Relaxed structures: Cs2OsO2F4

Films of Cs2OsO2F4 with (010) faces were cut to different thicknesses. Each has the bulk's composition, and bare surfaces. Indices refer to the conventional cell of the ordered crystal (C2/m). On the hexagonal axes of the simpler crystal in which O and F aren't told apart, (010) is of the type {11-20}. The in-plane lattice was held at the bulk's, and all atoms relaxed.

Cs2OsO2F4 (C2/m), relaxed in HSE06:
{"group": "C2/m", "cell": {"a": 10.752, "b": 6.423, "c": 5.154, "beta": 91.13}, "sites": [["Cs", "4i", 0.1644, 0.5, 0.3011], ["F", "8j", 0.0792, 0.2246, 0.8002], ["O", "4i", 0.1262, 0, 0.2111], ["Os", "2a", 0, 0, 0]]}

The (010) surface of Cs2OsO2F4 (C2/m), 6.3 Å film, relaxed in HSE06:
18
Lattice="5.1421 -0.0065 0 -0.1664 10.7748 0 0 0 19.0752" pbc="T T F"
F 0.966 4.583 6.816
F 4.01 6.186 6.816
Cs 1.643 2.033 7.895
Cs 3.333 8.735 7.895
Os -0.083 5.387 8.219
O 4.052 3.99 8.359
O 0.924 6.778 8.359
F 4.053 0.817 9.365
F 0.923 9.951 9.365
F 1.006 4.563 9.71
F 3.97 6.205 9.71
O 1.007 1.391 10.716
O 3.968 9.378 10.716
Os 0 0 10.856
Cs 3.416 3.348 11.18
Cs 1.56 7.42 11.18
F 4.093 0.798 12.259
F 0.883 9.97 12.259

The (010) surface of Cs2OsO2F4 (C2/m), 6.3 Å film, relaxed in PBEsol:
18
Lattice="5.013 -0.0001 0 -0.1489 10.5656 0 0 0 19.0752" pbc="T T F"
F 0.959 4.481 6.756
F 3.905 6.084 6.756
Cs 1.543 1.976 7.946
Cs 3.321 8.589 7.946
Os -0.074 5.283 8.178
O 3.911 3.883 8.322
O 0.953 6.683 8.322
F 3.941 0.826 9.382
F 0.923 9.74 9.382
F 0.998 4.457 9.693
F 3.866 6.109 9.693
O 1.027 1.4 10.753
O 3.837 9.166 10.753
Os 0 0 10.897
Cs 3.395 3.306 11.129
Cs 1.469 7.259 11.129
F 3.979 0.801 12.319
F 0.885 9.764 12.319

The (010) surface of Cs2OsO2F4 (C2/m), 6.3 Å film, relaxed in r2SCAN:
18
Lattice="4.9892 0.0098 0 -0.1274 10.6682 0 0 0 19.0752" pbc="T T F"
F 0.982 4.536 6.741
F 3.88 6.142 6.741
Cs 1.539 1.976 7.919
Cs 3.323 8.702 7.919
Os -0.064 5.334 8.155
O 3.913 3.941 8.308
O 0.949 6.737 8.308
F 3.907 0.837 9.404
F 0.955 9.841 9.404
F 1.019 4.507 9.671
F 3.843 6.171 9.671
O 1.013 1.402 10.767
O 3.849 9.276 10.767
Os 0 0 10.92
Cs 3.386 3.368 11.157
Cs 1.476 7.31 11.157
F 3.944 0.808 12.335
F 0.918 9.87 12.335

The (010) surface of Cs2OsO2F4 (C2/m), 9.5 Å film, relaxed in HSE06:
27
Lattice="5.1421 -0.0065 0 -0.1664 10.7748 0 0 0 22.233" pbc="T T F"
F 0.972 4.535 6.537
F 4.004 6.233 6.537
Os -0.083 5.387 7.899
Cs 1.65 2.078 8.029
Cs 3.325 8.69 8.029
O 4.048 3.998 8.083
O 0.928 6.77 8.083
F 1.027 4.538 9.369
F 3.948 6.23 9.369
F 4.119 0.828 9.641
F 0.857 9.94 9.641
Os 0 0 11.117
O 1.066 1.354 11.117
Cs 3.64 3.717 11.117
Cs 1.336 7.051 11.117
O 3.91 9.415 11.117
F 4.119 0.828 12.592
F 0.857 9.94 12.592
F 1.027 4.538 12.864
F 3.948 6.23 12.864
Cs 1.65 2.078 14.204
O 4.048 3.998 14.15
O 0.928 6.77 14.15
Cs 3.325 8.69 14.204
Os -0.083 5.387 14.334
F 0.972 4.535 15.696
F 4.004 6.233 15.696

The (010) surface of Cs2OsO2F4 (C2/m), 9.5 Å film, relaxed in PBEsol:
27
Lattice="5.013 -0.0001 0 -0.1489 10.5656 0 0 0 22.233" pbc="T T F"
F 0.983 4.447 6.567
F 3.881 6.118 6.567
Os -0.074 5.283 7.946
Cs 1.565 2.02 8.08
O 3.929 3.873 8.124
O 0.935 6.692 8.124
Cs 3.299 8.546 8.08
F 1.036 4.448 9.431
F 3.828 6.118 9.431
F 3.996 0.819 9.621
F 0.868 9.747 9.621
Os 0 0 11.117
O 1.07 1.375 11.117
Cs 3.548 3.635 11.117
Cs 1.316 6.931 11.117
O 3.794 9.191 11.117
F 3.996 0.819 12.612
F 0.868 9.747 12.612
F 1.036 4.448 12.802
F 3.828 6.118 12.802
O 3.929 3.873 14.109
O 0.935 6.692 14.109
Cs 1.565 2.02 14.153
Cs 3.299 8.546 14.153
Os -0.074 5.283 14.287
F 0.983 4.447 15.666
F 3.881 6.118 15.666

The (010) surface of Cs2OsO2F4 (C2/m), 9.5 Å film, relaxed in r2SCAN:
27
Lattice="4.9892 0.0098 0 -0.1274 10.6682 0 0 0 22.233" pbc="T T F"
F 1.003 4.501 6.538
F 3.859 6.177 6.538
Os -0.064 5.334 7.913
Cs 1.563 2.02 8.039
Cs 3.299 8.658 8.039
O 3.927 3.934 8.093
O 0.935 6.744 8.093
F 1.054 4.497 9.397
F 3.807 6.181 9.397
F 3.967 0.831 9.621
F 0.895 9.847 9.621
Os 0 0 11.117
O 1.064 1.372 11.117
Cs 3.528 3.68 11.117
Cs 1.334 6.998 11.117
O 3.798 9.306 11.117
F 3.967 0.831 12.612
F 0.895 9.847 12.612
F 1.054 4.497 12.836
F 3.807 6.181 12.836
O 3.927 3.934 14.14
O 0.935 6.744 14.14
Cs 1.563 2.02 14.194
Cs 3.299 8.658 14.194
Os -0.064 5.334 14.32
F 1.003 4.501 15.695
F 3.859 6.177 15.695

The (010) surface of Cs2OsO2F4 (C2/m), 12.6 Å film, relaxed in HSE06:
36
Lattice="5.1421 -0.0065 0 -0.1664 10.7748 0 0 0 25.3909" pbc="T T F"
F 0.97 4.562 6.625
F 4.006 6.206 6.625
Cs 1.686 2.102 7.95
Os -0.083 5.387 8.008
Cs 3.289 8.667 7.95
O 4.053 3.995 8.189
O 0.922 6.773 8.189
F 4.107 0.82 9.403
F 0.869 9.948 9.403
F 1.024 4.545 9.481
F 3.951 6.224 9.481
Os 0 0 10.864
O 1.053 1.362 10.908
O 3.922 9.406 10.908
Cs 3.601 3.687 11.221
Cs 1.375 7.082 11.221
F 4.097 0.835 12.321
F 0.879 9.934 12.321
F 0.962 4.546 13.07
F 4.014 6.222 13.07
Cs 1.458 1.694 14.17
Cs 3.518 9.074 14.17
O 4.006 4.018 14.483
Os -0.083 5.387 14.527
O 0.97 6.75 14.483
F 4.035 0.836 15.909
F 0.941 9.932 15.909
F 0.952 4.561 15.988
F 4.024 6.208 15.988
O 1.006 1.386 17.201
O 3.97 9.382 17.201
Os 0 0 17.383
Cs 3.373 3.279 17.441
Cs 1.603 7.489 17.441
F 4.089 0.819 18.766
F 0.887 9.95 18.766

The (010) surface of Cs2OsO2F4 (C2/m), 12.6 Å film, relaxed in PBEsol:
36
Lattice="5.013 -0.0001 0 -0.1489 10.5656 0 0 0 25.3909" pbc="T T F"
F 0.974 4.472 6.653
F 3.89 6.094 6.653
Cs 1.586 2.04 8.028
Cs 3.278 8.525 8.028
Os -0.074 5.283 8.055
O 3.928 3.875 8.234
O 0.936 6.69 8.234
F 3.982 0.817 9.442
F 0.882 9.748 9.442
F 1.026 4.45 9.548
F 3.838 6.115 9.548
Os 0 0 10.923
O 1.06 1.383 10.955
O 3.804 9.183 10.955
Cs 3.513 3.604 11.223
Cs 1.351 6.961 11.223
F 3.973 0.828 12.396
F 0.891 9.738 12.396
F 0.966 4.455 12.995
F 3.898 6.11 12.995
Cs 1.425 1.678 14.168
Cs 3.439 8.887 14.168
O 3.879 3.9 14.436
O 0.985 6.666 14.436
Os -0.074 5.283 14.467
F 3.912 0.832 15.843
F 0.952 9.733 15.843
F 0.956 4.465 15.948
F 3.908 6.1 15.948
O 1.01 1.407 17.157
O 3.854 9.158 17.157
Os 0 0 17.336
Cs 3.353 3.243 17.363
Cs 1.511 7.323 17.363
F 3.964 0.811 18.738
F 0.9 9.754 18.738

The (010) surface of Cs2OsO2F4 (C2/m), 12.6 Å film, relaxed in r2SCAN:
36
Lattice="4.9892 0.0098 0 -0.1274 10.6682 0 0 0 25.3909" pbc="T T F"
F 0.996 4.525 6.611
F 3.866 6.153 6.611
Cs 1.579 2.038 7.971
Os -0.064 5.334 8.007
Cs 3.283 8.64 7.971
O 3.927 3.935 8.187
O 0.934 6.743 8.187
F 3.952 0.831 9.442
F 0.91 9.847 9.442
F 1.046 4.5 9.498
F 3.816 6.178 9.498
Os 0 0 10.922
O 1.052 1.382 10.946
O 3.81 9.296 10.946
Cs 3.492 3.645 11.205
Cs 1.37 7.033 11.205
F 3.943 0.837 12.392
F 0.919 9.841 12.392
F 0.983 4.507 12.999
F 3.879 6.171 12.999
Cs 1.434 1.699 14.186
Cs 3.428 8.979 14.186
O 3.874 3.962 14.445
O 0.988 6.716 14.445
Os -0.064 5.334 14.468
F 3.879 0.844 15.892
F 0.973 4.513 15.949
F 3.889 6.165 15.949
F 0.983 9.834 15.892
O 0.998 1.409 17.203
O 3.864 9.269 17.203
Os 0 0 17.384
Cs 3.347 3.306 17.42
Cs 1.515 7.372 17.42
F 3.929 0.819 18.78
F 0.932 9.859 18.78
